Relaxed structures: LiLaBi2O7

Shear strain was applied to LiLaBi2O7 between [100] and [001]. The strain is the decrease of the right angle between them, in hundredths of a radian. Indices refer to the conventional cell of the ordered crystal (I-4m2). Only the atoms relaxed in the strained cells.

LiLaBi2O7 (I-4m2), unstable to distortion according to a learned potential, relaxed in PBE (SIESTA):
{"group": "I-4m2", "cell": {"a": 4.147, "c": 20.806}, "sites": [["Bi", "4e", 0, 0, 0.3855], ["La", "2a", 0, 0, 0], ["Li", "2d", 0, 0.5, 0.75], ["O", "2b", 0, 0, 0.5], ["O", "4e", 0, 0, 0.2878], ["O", "4f", 0, 0.5, 0.0787], ["O", "4f", 0, 0.5, 0.5802]]}

LiLaBi2O7 (I-4m2), +1.8% shear strain between [100] and [001], relaxed in LDA (VASP):
{"group": "Cm", "cell": {"a": 19.971, "b": 4.029, "c": 4.029, "beta": 100.61}, "sites": [["Bi", "2a", 0.1158, 0.5, 0.603], ["Bi", "2a", 0.3842, 0, 0.39], ["La", "2a", 0, 0, 0.9956], ["Li", "2a", 0.2499, 0, 0.7616], ["O", "2a", 0, 0.5, 0.4988], ["O", "2a", 0.082, 0.5, 0.0727], ["O", "2a", 0.0838, 0, 0.5727], ["O", "2a", 0.2156, 0.5, 0.7207], ["O", "2a", 0.2843, 0, 0.294], ["O", "2a", 0.4162, 0, 0.9196], ["O", "2a", 0.4179, 0.5, 0.4212]]}

LiLaBi2O7 (I-4m2), +1.8% shear strain between [100] and [001], relaxed in PBE (SIESTA):
{"group": "Cm", "cell": {"a": 21.155, "b": 4.146, "c": 4.146, "beta": 100.27}, "sites": [["Bi", "2a", 0.1146, 0.5, 0.6025], ["Bi", "2a", 0.3854, 0, 0.3913], ["La", "2a", 0, 0, 0.9952], ["Li", "2a", 0.25, 0, 0.7591], ["O", "2a", 0, 0.5, 0.5008], ["O", "2a", 0.0787, 0.5, 0.0702], ["O", "2a", 0.0803, 0, 0.5695], ["O", "2a", 0.2121, 0.5, 0.7155], ["O", "2a", 0.2878, 0, 0.2983], ["O", "2a", 0.4198, 0, 0.9233], ["O", "2a", 0.4213, 0.5, 0.4244]]}

LiLaBi2O7 (I-4m2), +3.6% shear strain between [100] and [001], relaxed in LDA (VASP):
{"group": "Cm", "cell": {"a": 19.902, "b": 4.029, "c": 4.03, "beta": 99.61}, "sites": [["Bi", "2a", 0.116, 0.5, 0.59], ["Bi", "2a", 0.3842, 0, 0.3955], ["La", "2a", 0.0001, 0, 0.9908], ["Li", "2a", 0.2498, 0, 0.7744], ["O", "2a", 0.0001, 0.5, 0.4976], ["O", "2a", 0.082, 0.5, 0.063], ["O", "2a", 0.084, 0, 0.5613], ["O", "2a", 0.2154, 0.5, 0.7266], ["O", "2a", 0.2843, 0, 0.304], ["O", "2a", 0.4162, 0, 0.9226], ["O", "2a", 0.418, 0.5, 0.4241]]}

LiLaBi2O7 (I-4m2), +3.6% shear strain between [100] and [001], relaxed in PBE (SIESTA):
{"group": "Cm", "cell": {"a": 21.084, "b": 4.146, "c": 4.146, "beta": 99.27}, "sites": [["Bi", "2a", 0.1147, 0.5, 0.5911], ["Bi", "2a", 0.3854, 0, 0.3975], ["La", "2a", 0, 0, 0.9916], ["Li", "2a", 0.2498, 0, 0.7665], ["O", "2a", 0.0001, 0.5, 0.5008], ["O", "2a", 0.0787, 0.5, 0.0621], ["O", "2a", 0.0804, 0, 0.5599], ["O", "2a", 0.212, 0.5, 0.7173], ["O", "2a", 0.2878, 0, 0.308], ["O", "2a", 0.4198, 0, 0.927], ["O", "2a", 0.4213, 0.5, 0.4282]]}

LiLaBi2O7 (I-4m2), +5.4% shear strain between [100] and [001], relaxed in LDA (VASP):
{"group": "Cm", "cell": {"a": 19.835, "b": 4.029, "c": 4.031, "beta": 98.61}, "sites": [["Bi", "2a", 0.1163, 0.5, 0.5782], ["Bi", "2a", 0.3842, 0, 0.4014], ["La", "2a", 0.0002, 0, 0.9871], ["Li", "2a", 0.2495, 0, 0.7839], ["O", "2a", 0.0002, 0.5, 0.4968], ["O", "2a", 0.082, 0.5, 0.0543], ["O", "2a", 0.0842, 0, 0.5511], ["O", "2a", 0.2151, 0.5, 0.7304], ["O", "2a", 0.2842, 0, 0.3131], ["O", "2a", 0.4162, 0, 0.9261], ["O", "2a", 0.418, 0.5, 0.4277]]}

LiLaBi2O7 (I-4m2), +5.4% shear strain between [100] and [001], relaxed in PBE (SIESTA):
{"group": "Cm", "cell": {"a": 21.014, "b": 4.146, "c": 4.147, "beta": 98.27}, "sites": [["Bi", "2a", 0.1149, 0.5, 0.5797], ["Bi", "2a", 0.3854, 0, 0.4035], ["La", "2a", 0.0001, 0, 0.9879], ["Li", "2a", 0.2495, 0, 0.7747], ["O", "2a", 0.0002, 0.5, 0.5005], ["O", "2a", 0.0787, 0.5, 0.0539], ["O", "2a", 0.0806, 0, 0.5499], ["O", "2a", 0.2117, 0.5, 0.7198], ["O", "2a", 0.2877, 0, 0.3177], ["O", "2a", 0.4198, 0, 0.9306], ["O", "2a", 0.4213, 0.5, 0.4319]]}
